Trigonal YSc2Al3N6 from first principles

The starting structure is that of ScN (Fm-3m), with 1/2 of the Sc replaced by Al and 1/6 of the Sc replaced by Y in one ordered arrangement.

Structure relaxed by r2SCAN in our DFT code. Also run on that structure: the hybrid HSE06 (our DFT code).

Computing times, on virtual CPUs of a shared AMD EPYC server
Method | k-points | One run
r2SCAN (our DFT code) | 9×9×2 | 25 s on 1 CPU
r2SCAN+rVV10 (our DFT code) | 9×9×2 | 15 s on 1 CPU
rMS-RPBEl (VASP) | 9×9×2 | not given
HSE06 (our DFT code) | 5×5×1 | 17 s on 1 CPU
RS-DDH (our DFT code) | 5×5×1 | 20 s on 1 CPU
One run is the wall time to compute the 12-atom cell from scratch, at fixed geometry with those k-points, plus any analysis of its bands, orbitals and charges, which differs between methods. One run of RS-DDH (our DFT code) leaves out the run for its permittivity.

For the thermal conductivity, force constants were fitted to randomly displaced supercells, with k-meshes of their own, for the phonons' Boltzmann equation with three-phonon, four-phonon and isotope scattering. The crystal is perfect, ordered and at its 0 K volume, and conduction and scattering by electrons are left out. With r2SCAN or PBEsol, half of about 90 measured crystals came within a fifth and nine in ten within a factor of 2, not counting the softest and most anharmonic, for which no value is given. Heat that tunnels between modes is added, by Wigner's formula. Where vibrations are sensitive to thermal motion, as here, PBEsol has typically come out a sixth too low. A random alloy can conduct several times less than an ordered one, and tens of times less if its masses differ widely. A learned potential lacks long-range dipole forces, and is typically 10 to 25% from DFT.

data_YSc2Al3N6
_symmetry_space_group_name_H-M 'P-3m1'
_symmetry_Int_Tables_number 164
_cell_length_a 3.077
_cell_length_b 3.077
_cell_length_c 15.128
_cell_angle_alpha 90
_cell_angle_beta 90
_cell_angle_gamma 120
loop_
_atom_site_label
_atom_site_fract_x
_atom_site_fract_y
_atom_site_fract_z
N1 0.6667 0.3333 0.0762
N2 0 0 0.2269
N3 0.3333 0.6667 0.4009
Al1 0 0 0
Al2 0.3333 0.6667 0.1528
Sc1 0.6667 0.3333 0.314
Y1 0 0 0.5

Band gap (eV): r2SCAN gives 0.40, HSE06 gives 0.98
Formation energy (eV/atom): r2SCAN gives −1.601
Volume per atom (Å³): r2SCAN gives 10.33
Mean lattice thermal conductivity at 300 K (W/(m K)): r2SCAN gives 8.73

In r2SCAN the valence edge is mainly N p; the conduction edge is mainly Y d and Sc d. All-electron LDA (VWN) in the program FLEUR disagrees on the band gap, giving 0.00 eV. Local-orbital WC in the program SIESTA disagrees on the band gap, giving 0.00 eV.

At 0 K, r2SCAN finds no imaginary vibration at the zone centre.